Relaxed structures: Sb

Biaxial strain was applied to pure Sb in the (0001) plane. Positive strain is tensile. The atoms and the rest of the lattice relaxed, so that the only stress is the imposed one.

Sb (R-3m), +0.5% biaxial strain in the (0001) plane, relaxed in PBEsol (VASP):
{"group": "R-3m", "cell": {"a": 4.348, "c": 10.996}, "sites": [["Sb", "6c", 0, 0, 0.264]]}

Sb (R-3m), +1% biaxial strain in the (0001) plane, other dimensions held, relaxed in PBEsol (VASP):
{"group": "R-3m", "cell": {"a": 4.37, "c": 11.052}, "sites": [["Sb", "6c", 0, 0, 0.2647]]}
